Computed properties of NaSr3Sb2H (Immm)

The starting structure is a calculated one from the Alexandria database (agm004760214).

Method
Structure relaxed by r2SCAN in our DFT code. Also run on that structure: the hybrid HSE06 (VASP) and the hybrid HISS+SOC (our DFT code). Relaxed separately: PBEsol (our DFT code).

Computing times, on virtual CPUs of a shared AMD EPYC server
Method | k-points | One run
r2SCAN (our DFT code) | 6×6×6 | 58 s on 1 CPU
r2SCAN (VASP) | 6×6×6 | not given
PBEsol (our DFT code) | 6×6×6 | 27 s on 1 CPU
r2SCAN+D3(BJ)+SOC (our DFT code) | 6×6×6 | 57 s on 2 CPUs
HSE06 (VASP) | 3×3×3 | not given
HISS+SOC (our DFT code) | 3×3×3 | 2 min on 2 CPUs
HSE06 (our DFT code) | 3×3×3 | 39 s on 1 CPU
One run is the wall time to compute the 7-atom cell from scratch, at fixed geometry with those k-points, plus any analysis of its bands, orbitals and charges, which differs between methods. Semilocal runs correct the energies, forces and stresses of HSE06 (VASP), HISS+SOC (our DFT code) and HSE06 (our DFT code) for a coarse k-mesh, and a single run's time leaves them out.

HISS is a doubly range-separated hybrid on PBE, with exact exchange only at middle range. The HSE06 k-mesh is coarse, which can put its gap about 0.1 eV off.

Structure
{"space_group": "Immm (No. 71)", "abc_angstrom": [4.762, 4.947, 17.639], "angles": [90, 90, 90], "sites": [["H", "2b", 0.5, 0, 0], ["Na", "2a", 0, 0, 0], ["Sr", "2c", 0, 0, 0.5], ["Sr", "4j", 0.5, 0, 0.1743], ["Sb", "4j", 0, 0.5, 0.1351]]}

Na has 2 H at 2.38 and 4 Sb at 3.43 Å.

Properties
Property | Method and value
Band gap (eV) | r2SCAN gives 1.26, HSE06 gives 1.48, PBEsol gives 0.81, HISS+SOC gives 1.59
Formation energy (eV/atom) | r2SCAN gives −1.062, PBEsol gives −0.889
Volume per atom (Å³) | r2SCAN gives 29.68, PBEsol gives 28.67
Bulk modulus (GPa) | PBEsol gives 35
Harmonic-mean electron mass (m_e) | r2SCAN gives 0.691, HSE06 gives 0.629, PBEsol gives 0.667, HISS+SOC gives 0.619
Harmonic-mean hole mass (m_e) | r2SCAN gives 0.34, HSE06 gives 0.41, HISS+SOC gives 0.42
Shear modulus (GPa) | PBEsol gives 26
Debye temperature from elasticity (K) | PBEsol gives 259

In r2SCAN the gap is indirect; the valence edge is mainly Sb p.

Stability
At 0 K, PBEsol finds no imaginary vibration at the zone centre, though the machine-learned potential SevenNet-0 finds it unstable, with imaginary vibration at the zone centre (down to 287i cm⁻¹).